Trigonal Sc2Al5InO12 from first principles

This crystal was built from ScIn3O6 (R3; itself made from In2O3 by substitution) by replacing 83.3% of the In by Al in an ordered pattern.

Method
Structure relaxed by PBEsol in the program VASP. Relaxed separately: the machine-learned potential MACE-MPA-0.

Computing times, on virtual CPUs of a shared server
Method | k-points | One run
PBEsol (VASP) | 5×5×5 | 3.5 min on 2 CPUs
MACE-MPA-0 | n/a | 1 s on 1 CPU
One run is the wall time to compute the 20-atom cell from scratch, at fixed geometry with those k-points, plus any analysis of its bands, orbitals and charges, which differs between methods.

In PBEsol, the valence edge lies off the points of symmetry and was only roughly located, which at times puts the hole mass 10% or more off.

Structure
Trigonal, R3 (No. 146, hexagonal axes), with a = 5.017 Å, c = 26.563 Å
O 9b (0.4041, 0.0166, 0.2075), 9b (0.0250, 0.3465, 0.0382), 9b (0.2887, 0.3548, 0.2916), 9b (0.3201, 0.2788, 0.1218)
Sc 3a (0, 0, 0.4307), 3a (0, 0, 0.9344)
Al 3a (0, 0, 0.3259), 3a (0, 0, 0.8236), 3a (0, 0, 0.6764), 3a (0, 0, 0.0730), 3a (0, 0, 0.5754)
In 3a (0, 0, 0.1835)

Sc has 6 O at 2.02 to 2.23 Å; Al has 6 O at 1.85 to 2.01 Å; In has 6 O at 2.09 to 2.23 Å.

Stability
At 0 K, MACE-MPA-0 finds no imaginary vibration in a supercell of 80 atoms. Its PBEsol energy of mixing from ScIn3O6 and ScAl3O6 in the R3 structure is +19 meV/atom.

Properties
Property | PBEsol | MACE-MPA-0
Band gap (eV) | 4.17 | n/a
Formation energy (eV/atom) | −3.027 | −3.051
Volume per atom (Å³) | 9.65 | 9.91
Bulk modulus (GPa) | n/a | 187
Harmonic-mean electron mass (m_e) | 0.513 | n/a
Harmonic-mean hole mass (m_e) | 2.56 | n/a

In PBEsol the gap is nearly direct in this ordered cell; the valence edge is mainly O p.